Ag2CoAl (P4/mmm)

This crystal was derived from Ag2CuAl (Cmmm; itself made from Ag by substitution) by replacing Cu by Co.

The geometry is from PBEsol (420 eV cutoff) under symmetry constraints. Values from the machine-learned potential MACE-MPA-0 and r2SCAN+rVV10 follow a separate relaxation.

Computing times, on virtual CPUs of a shared Intel Xeon (Granite Rapids) server
Method | k-points | One run
PBEsol | 10×10×10 | 38 s on 1 CPU
r2SCAN+rVV10 | 10×10×10 | 52 s on 1 CPU
MACE-MPA-0 | n/a | under 1 s on 1 CPU
One run is the wall time to compute the 4-atom cell from scratch, at fixed geometry with those k-points, plus any analysis of its bands, orbitals and charges, which differs between methods.

The density of states is a broadened average over interpolated bands, and can be 20% or more from the value at the Fermi level itself. The orbitals' densities at the program's own Fermi level add up to more than the PBEsol density of states. Two such values in three are over 10% too low, and some by half. The properties listed below are for a state with no moment on Co. The Fermi velocity is from interpolated bands, which at times puts it 10 to 20% too low.

{"space_group": "P4/mmm (No. 123)", "abc_angstrom": [3.77, 3.77, 4.007], "angles": [90, 90, 90], "sites": [["Al", "1a", 0, 0, 0], ["Co", "1c", 0.5, 0.5, 0], ["Ag", "2e", 0, 0.5, 0.5]]}

Property | PBEsol | MACE-MPA-0 | r2SCAN+rVV10
Formation energy (eV/atom) | 0.048 | 0.082 | 0.191
Volume per atom (Å³) | 14.24 | 15.28 | 14.33
Bulk modulus (GPa) | n/a | 117 | n/a
Density of states at E_F (states/eV per atom) | 0.58 | n/a | 0.55
Highest phonon at Γ (cm⁻¹) | 274 | 257 | n/a
Mean Fermi velocity (10⁵ m/s) | 3.1 | n/a | 3.3

It has no band gap in PBEsol, and the states at the Fermi level are mainly Co d.

At 0 K, PBEsol finds no imaginary vibration at the zone centre. In PBEsol it is unstable against its elements.